Zr6AlGaN2 (Amm2)

This crystal was modelled from Zr3AlN (Cmcm) by replacing 50% of the Al by Ga in an ordered pattern.

Structure relaxed by r2SCAN in the program VASP. Also run on that structure: r2SCAN-L (VASP). Relaxed separately: PBEsol (VASP) and the machine-learned potential MACE-MPA-0.

Computing times, on virtual CPUs of a shared Intel Xeon server
Method | k-points | One run
r2SCAN (VASP) | 10×10×4 | 2.9 min on 16 CPUs
PBEsol (VASP) | 10×10×4 | 2.8 min on 6 CPUs
r2SCAN-L (VASP) | 10×10×4 | 4.2 min on 6 CPUs
MACE-MPA-0 | n/a | under 1 s on 1 CPU
One run is the wall time to compute the 10-atom cell from scratch, at fixed geometry with those k-points, plus any analysis of its bands, orbitals and charges, which differs between methods.

r2SCAN-L is an orbital-free form of r2SCAN, which takes the density's Laplacian in place of the kinetic energy density. The density of states is a broadened average over interpolated bands, and can be 20% or more from the value at the Fermi level itself. The k-mesh alone can make changes of about 3% in the density of states, so its trend here is hardly resolved.

Orthorhombic, Amm2 (No. 38), with a = 8.913 Å, b = 3.384 Å, c = 11.490 Å
N 4c (0.252, 0, 0.9995)
Ga 2b (1/2, 0, 0.7465)
Al 2a (0, 0, 0.2526)
Zr 2b (1/2, 0, 0.0503), 2a (0, 0, 0.9531), 4c (0.297, 0, 0.3728), 4c (0.206, 0, 0.6264)

Property | r2SCAN | PBEsol | MACE-MPA-0 | r2SCAN-L
Formation energy (eV/atom) | −1.169 | −1.135 | −1.032 | n/a
Volume per atom (Å³) | 17.33 | 16.92 | 17.16 | n/a
Bulk modulus (GPa) | n/a | n/a | 141 | n/a
Density of states within 0.4 eV of E_F (states/eV per atom) | 0.54 | 0.61 | n/a | 0.59

It has no band gap in r2SCAN, and the states at the Fermi level are mainly Zr d.

At 0 K, MACE-MPA-0 finds no imaginary vibration in a supercell of 80 atoms.